Relaxed structures: TaCu5

In TaCu5, every Cu atom was replaced by Co or Ni. Each began in the structure of TaCu5, and the atoms and the lattice relaxed within its symmetry.

TaCo5 (P-62m), spin-polarized, relaxed in PBEsol (VASP):
{"group": "P-62m", "cell": {"a": 4.407, "c": 4.003}, "sites": [["Co", "2c", "1/3", "2/3", 0], ["Co", "3g", 0, 0.3658, 0.5], ["Ta", "1a", 0, 0, 0]]}

TaNi5 (P-62m), relaxed in PBEsol (VASP):
{"group": "P-62m", "cell": {"a": 4.419, "c": 4.044}, "sites": [["Ni", "2c", "1/3", "2/3", 0], ["Ni", "3g", 0, 0.3564, 0.5], ["Ta", "1a", 0, 0, 0]]}

TaCo5 (P-62m), held on the lattice of TaCu5, spin-polarized, relaxed in r2SCAN (VASP):
{"group": "P-62m", "cell": {"a": 4.489, "c": 4.344}, "sites": [["Co", "2c", "1/3", "2/3", 0], ["Co", "3g", 0, 0.36, 0.5], ["Ta", "1a", 0, 0, 0]]}

TaCo5 (P-62m), held on the lattice of TaCu5, spin-polarized, relaxed in PBEsol (VASP):
{"group": "P-62m", "cell": {"a": 4.473, "c": 4.323}, "sites": [["Co", "2c", "1/3", "2/3", 0], ["Co", "3g", 0, 0.3626, 0.5], ["Ta", "1a", 0, 0, 0]]}
